Relaxed structures: MnBN2

In MnBN2 at 8 GPa, every Mn atom was replaced by Cr, Co or Ni. Each began in the structure of MnBN2, and the atoms and the lattice relaxed at 8 GPa within its symmetry.

NiBN2 (P-3m1), at 8 GPa, relaxed in rev-vdW-DF2 (VASP):
{"group": "P-3m1", "cell": {"a": 2.547, "c": 12.298}, "sites": [["B", "2c", 0, 0, 0.3816], ["N", "2d", "1/3", "2/3", 0.1811], ["N", "2d", "1/3", "2/3", 0.6172], ["Ni", "2c", 0, 0, 0.0981]]}
